BaZrS3 (Cmmm)

BaZrS3 was derived from BaHfS3 (Cmmm) by replacing Hf by Zr.

Method
We optimised the atoms and lattice with plane-wave HSE06 in our DFT code, keeping the symmetry. For comparison we relaxed it with r2SCAN (our DFT code), r2SCAN+SOC (our DFT code) and the machine-learned potential PET-OMat-S.

Computing times, on virtual CPUs of a shared AMD EPYC server
Method | k-points | One run
HSE06 (our DFT code) | 4×4×5 | 62 s on 2 CPUs
HSE06 (VASP) | 3×3×3 | not given
r2SCAN (our DFT code) | 4×4×5 | 47 s on 1 CPU
r2SCAN+SOC (our DFT code) | 4×4×5 | 41 s on 2 CPUs
TASK (GPAW) | 4×4×5 | not given
M06 (VASP) | 2×2×3 | not given
PET-OMat-S | n/a | under 1 s on 1 CPU
One run is the wall time to compute the 10-atom cell from scratch, at fixed geometry with those k-points, plus any analysis of its bands, orbitals and charges, which differs between methods. Semilocal runs correct the energies, forces and stresses of HSE06 (VASP) for a coarse k-mesh, and a single run's time leaves them out.

The formation energy's elemental references include the S8 molecule.

Properties
Property | HSE06 | r2SCAN | r2SCAN+SOC | PET-OMat-S
Band gap (eV) | 1.38 | 0.94 | 0.94 | n/a
Formation energy (eV/atom) | −1.996 | −2.109 | −2.109 | −1.785
Volume per atom (Å³) | 25.37 | 25.57 | 25.57 | 25.85
Highest TO phonon at Γ (cm⁻¹) | n/a | n/a | n/a | 366

In HSE06 the gap is nearly direct. M06 typically makes a semiconductor's gap 0.5 eV too wide. The hybrid M06 in the program VASP disagrees on the band gap, giving 2.25 eV. PBEsol in our DFT code disagrees on the band gap, giving 0.45 eV.

Experiment
A sample of this composition has been made, with a cell that fits Pnma (Niu et al., 2016).

Stability
At 0 K, PBEsol in our DFT code finds it unstable against strain.

Structure
{"space_group": "Cmmm (No. 65)", "abc_angstrom": [6.92, 14.703, 4.988], "angles": [90, 90, 90], "sites": [["S", "4f", 0.25, 0.25, 0.5], ["S", "4h", 0.2399, 0, 0.5], ["S", "4i", 0, 0.3661, 0], ["Ba", "4i", 0, 0.152, 0], ["Zr", "4j", 0, 0.379, 0.5]]}

Zr has 6 S at 2.50 to 2.57 Å.